Relaxed structures: SnGeO4

In SnGeO4, every Ge atom was replaced by Si or Hf. Each began in the structure of SnGeO4, and the atoms and the lattice relaxed within its symmetry.

SnSiO4 (Cmmm), held on the lattice of SnGeO4, relaxed in PBEsol (Quantum ESPRESSO):
{"group": "Cmmm", "cell": {"a": 6.449, "b": 6.561, "c": 3.061}, "sites": [["O", "4g", 0.2183, 0.5, 0], ["O", "4j", 0, 0.1752, 0.5], ["Si", "2a", 0, 0, 0], ["Sn", "2c", 0, 0.5, 0.5]]}
